Relaxed structures: TiSi2

In TiSi2, one Ti atom in 12 was replaced by Nb, Mo or Hf. All runs used one cell of 36 atoms, in which the atoms and the lattice relaxed.

Nb substituting for Ti in TiSi2 (Fddd), 1 in 12, relaxed in PBEsol (VASP):
{"group": "C222", "cell": {"a": 8.508, "b": 14.305, "c": 8.188}, "sites": [["Nb", "2c", 0, 0.5, 0.5], ["Si", "4i", 0, 0, 0.3361], ["Si", "4j", 0, 0.5, 0.1626], ["Si", "4k", 0.25, 0.25, 0.0866], ["Si", "4k", 0.25, 0.25, 0.4146], ["Si", "8l", 0.0001, 0.1664, 0.1629], ["Si", "8l", 0.0002, 0.332, 0.3353], ["Si", "8l", 0.248, 0.0847, 0.5895], ["Si", "8l", 0.2497, 0.0834, 0.914], ["Ti", "2a", 0, 0, 0], ["Ti", "4g", 0, 0.3333, 0], ["Ti", "4h", 0, 0.1668, 0.5], ["Ti", "4k", 0.25, 0.25, 0.751], ["Ti", "8l", 0.2499, 0.4168, 0.2502]]}

Mo substituting for Ti in TiSi2 (Fddd), 1 in 12, relaxed in PBEsol (VASP):
{"group": "C222", "cell": {"a": 8.492, "b": 14.252, "c": 8.165}, "sites": [["Mo", "2c", 0, 0.5, 0.5], ["Si", "4i", 0, 0, 0.3363], ["Si", "4j", 0, 0.5, 0.1659], ["Si", "4k", 0.25, 0.25, 0.0855], ["Si", "4k", 0.25, 0.25, 0.4143], ["Si", "8l", 0.0005, 0.1666, 0.8375], ["Si", "8l", 0.0006, 0.3324, 0.3355], ["Si", "8l", 0.2492, 0.0832, 0.913], ["Si", "8l", 0.2493, 0.4158, 0.5897], ["Ti", "2a", 0, 0, 0], ["Ti", "4g", 0, 0.3338, 0], ["Ti", "4h", 0, 0.1666, 0.5], ["Ti", "4k", 0.25, 0.25, 0.7492], ["Ti", "8l", 0.2498, 0.0833, 0.2496]]}

Hf substituting for Ti in TiSi2 (Fddd), 1 in 12, relaxed in PBEsol (VASP):
{"group": "C222", "cell": {"a": 8.535, "b": 14.348, "c": 8.211}, "sites": [["Hf", "2c", 0, 0.5, 0.5], ["Si", "4i", 0, 0, 0.3364], ["Si", "4j", 0, 0.5, 0.1585], ["Si", "4k", 0.25, 0.25, 0.0878], ["Si", "4k", 0.25, 0.25, 0.4149], ["Si", "8l", 0.0003, 0.3309, 0.3341], ["Si", "8l", 0.0007, 0.1661, 0.1633], ["Si", "8l", 0.245, 0.0854, 0.5897], ["Si", "8l", 0.2497, 0.4165, 0.9148], ["Ti", "2a", 0, 0, 0], ["Ti", "4g", 0, 0.3329, 0], ["Ti", "4h", 0, 0.1669, 0.5], ["Ti", "4k", 0.25, 0.25, 0.7522], ["Ti", "8l", 0.2496, 0.4167, 0.2506]]}
